SrPtTl6 (P4/mmm)

This crystal was built from SrPtIn6 (P4/mmm) by replacing In by Tl.

The geometry is from r2SCAN (VASP, 450 eV cutoff) under symmetry constraints. Values from PBEsol (VASP) and the machine-learned potential MACE-MPA-0 follow a separate relaxation.

Computing times, on virtual CPUs of a shared Intel Xeon server
Method | k-points | One run
r2SCAN (VASP) | 8×8×4 | not given
r2SCAN (GPAW) | 8×8×4 | 5 min on 8 CPUs
PBEsol (VASP) | 8×8×4 | not given
OFR2 (VASP) | 8×8×4 | not given
MACE-MPA-0 | n/a | under 1 s on 1 CPU
One run is the wall time to compute the 8-atom cell from scratch, at fixed geometry with those k-points, plus any analysis of its bands, orbitals and charges, which differs between methods.

A machine-learned potential finds that this structure, once disturbed, distorts and gains at least 60 meV per atom. The density of states is a broadened average over interpolated bands, and can be 20% or more from the value at the Fermi level itself.

Formation energy (eV/atom): r2SCAN gives −0.149, PBEsol gives −0.115, MACE-MPA-0 gives −0.105
Volume per atom (Å³): r2SCAN gives 29.46, PBEsol gives 28.50, MACE-MPA-0 gives 31.29
Bulk modulus (GPa): MACE-MPA-0 gives 25
Density of states at E_F (states/eV per atom): r2SCAN gives 0.34, PBEsol gives 0.37

It has no band gap in r2SCAN.

At 0 K, MACE-MPA-0 finds it unstable, with imaginary vibration at the zone centre (down to 27i cm⁻¹).

The crystal is tetragonal (P4/mmm). Its primitive cell in extended XYZ format, in Å:
8
Lattice="4.8497 0 0 0 4.8497 0 0 0 10.0191" pbc="T T T"
Sr 0 0 0
Tl 2.425 2.425 1.439
Tl 2.425 2.425 8.58
Tl 0 2.425 3.413
Tl 0 2.425 6.606
Tl 2.425 0 3.413
Tl 2.425 0 6.606
Pt 0 0 5.01